Relaxed structures: CaC2

In CaC2, every Ca atom was replaced by Mg, Sr or Ba. Each began in the structure of CaC2, and the atoms and the lattice relaxed within its symmetry.

MgC2 (I4/mmm), relaxed in LDA (GPAW):
{"group": "I4/mmm", "cell": {"a": 3.522, "c": 5.575}, "sites": [["C", "4e", 0, 0, 0.3878], ["Mg", "2a", 0, 0, 0]]}

BaC2 (I4/mmm), unstable to distortion according to a learned potential, relaxed in r2SCAN (VASP):
{"group": "I4/mmm", "cell": {"a": 4.375, "c": 7.242}, "sites": [["Ba", "2a", 0, 0, 0], ["C", "4e", 0, 0, 0.4132]]}

BaC2 (I4/mmm), unstable to distortion according to a learned potential, relaxed in LDA (GPAW):
{"group": "I4/mmm", "cell": {"a": 4.268, "c": 7.135}, "sites": [["Ba", "2a", 0, 0, 0], ["C", "4e", 0, 0, 0.4121]]}

BaC2 (I4/mmm), held on the lattice of CaC2, relaxed in r2SCAN (VASP):
{"group": "I4/mmm", "cell": {"a": 3.872, "c": 6.406}, "sites": [["Ba", "2a", 0, 0, 0], ["C", "4e", 0, 0, 0.404]]}

BaC2 (I4/mmm), held on the lattice of CaC2, relaxed in PBEsol (VASP):
{"group": "I4/mmm", "cell": {"a": 3.825, "c": 6.346}, "sites": [["Ba", "2a", 0, 0, 0], ["C", "4e", 0, 0, 0.4023]]}

BaC2 (I4/mmm), held on the lattice of CaC2, relaxed in LDA (GPAW):
{"group": "I4/mmm", "cell": {"a": 3.763, "c": 6.287}, "sites": [["Ba", "2a", 0, 0, 0], ["C", "4e", 0, 0, 0.402]]}
